Relaxed structures: Fe5Co4Pt2Ni3

A uniaxial stress strained Fe5Co4Pt2Ni3 along [001]. Positive strain is tensile. The atoms and the rest of the lattice relaxed, so that the only stress is the imposed one.

Fe5Co4Pt2Ni3 (P4mm), -3% uniaxial strain along [001], spin-polarized, relaxed in PBE (VASP):
{"group": "P4mm", "cell": {"a": 2.922, "c": 19.673}, "sites": [["Co", "1b", 0.5, 0.5, 0.079], ["Co", "1b", 0.5, 0.5, 0.5046], ["Co", "1b", 0.5, 0.5, 0.6436], ["Co", "1b", 0.5, 0.5, 0.9114], ["Fe", "1a", 0, 0, 0.1441], ["Fe", "1a", 0, 0, 0.4345], ["Fe", "1a", 0, 0, 0.5737], ["Fe", "1a", 0, 0, 0.7114], ["Fe", "1a", 0, 0, 0.8501], ["Ni", "1b", 0.5, 0.5, 0.2092], ["Ni", "1b", 0.5, 0.5, 0.3724], ["Ni", "1b", 0.5, 0.5, 0.7795], ["Pt", "1a", 0, 0, 0.2907], ["Pt", "1a", 0, 0, 0.9956]]}

Fe5Co4Pt2Ni3 (P4mm), -1.5% uniaxial strain along [001], spin-polarized, relaxed in PBE (VASP):
{"group": "P4mm", "cell": {"a": 2.903, "c": 19.978}, "sites": [["Co", "1b", 0.5, 0.5, 0.079], ["Co", "1b", 0.5, 0.5, 0.5049], ["Co", "1b", 0.5, 0.5, 0.6435], ["Co", "1b", 0.5, 0.5, 0.9111], ["Fe", "1a", 0, 0, 0.144], ["Fe", "1a", 0, 0, 0.4351], ["Fe", "1a", 0, 0, 0.5738], ["Fe", "1a", 0, 0, 0.7111], ["Fe", "1a", 0, 0, 0.8497], ["Ni", "1b", 0.5, 0.5, 0.209], ["Ni", "1b", 0.5, 0.5, 0.373], ["Ni", "1b", 0.5, 0.5, 0.7793], ["Pt", "1a", 0, 0, 0.291], ["Pt", "1a", 0, 0, 0.9955]]}

Fe5Co4Pt2Ni3 (P4mm), +1.5% uniaxial strain along [001], spin-polarized, relaxed in PBE (VASP):
{"group": "P4mm", "cell": {"a": 2.867, "c": 20.586}, "sites": [["Co", "1b", 0.5, 0.5, 0.079], ["Co", "1b", 0.5, 0.5, 0.5055], ["Co", "1b", 0.5, 0.5, 0.6431], ["Co", "1b", 0.5, 0.5, 0.9108], ["Fe", "1a", 0, 0, 0.1437], ["Fe", "1a", 0, 0, 0.4364], ["Fe", "1a", 0, 0, 0.574], ["Fe", "1a", 0, 0, 0.7102], ["Fe", "1a", 0, 0, 0.8489], ["Ni", "1b", 0.5, 0.5, 0.2089], ["Ni", "1b", 0.5, 0.5, 0.3739], ["Ni", "1b", 0.5, 0.5, 0.779], ["Pt", "1a", 0, 0, 0.2915], ["Pt", "1a", 0, 0, 0.9952]]}

Fe5Co4Pt2Ni3 (P4mm), +3% uniaxial strain along [001], spin-polarized, relaxed in PBE (VASP):
{"group": "P4mm", "cell": {"a": 2.848, "c": 20.89}, "sites": [["Co", "1b", 0.5, 0.5, 0.0789], ["Co", "1b", 0.5, 0.5, 0.5057], ["Co", "1b", 0.5, 0.5, 0.6428], ["Co", "1b", 0.5, 0.5, 0.9108], ["Fe", "1a", 0, 0, 0.1435], ["Fe", "1a", 0, 0, 0.4371], ["Fe", "1a", 0, 0, 0.574], ["Fe", "1a", 0, 0, 0.7098], ["Fe", "1a", 0, 0, 0.8486], ["Ni", "1b", 0.5, 0.5, 0.2089], ["Ni", "1b", 0.5, 0.5, 0.3742], ["Ni", "1b", 0.5, 0.5, 0.7789], ["Pt", "1a", 0, 0, 0.2916], ["Pt", "1a", 0, 0, 0.9951]]}

Fe5Co4Pt2Ni3 (P4mm), +3% uniaxial strain along [001], other dimensions held, spin-polarized, relaxed in PBE (VASP):
{"group": "P4mm", "cell": {"a": 2.885, "c": 20.89}, "sites": [["Co", "1b", 0.5, 0.5, 0.079], ["Co", "1b", 0.5, 0.5, 0.5054], ["Co", "1b", 0.5, 0.5, 0.6429], ["Co", "1b", 0.5, 0.5, 0.9109], ["Fe", "1a", 0, 0, 0.1437], ["Fe", "1a", 0, 0, 0.4364], ["Fe", "1a", 0, 0, 0.5738], ["Fe", "1a", 0, 0, 0.71], ["Fe", "1a", 0, 0, 0.8491], ["Ni", "1b", 0.5, 0.5, 0.2089], ["Ni", "1b", 0.5, 0.5, 0.374], ["Ni", "1b", 0.5, 0.5, 0.779], ["Pt", "1a", 0, 0, 0.2915], ["Pt", "1a", 0, 0, 0.9953]]}
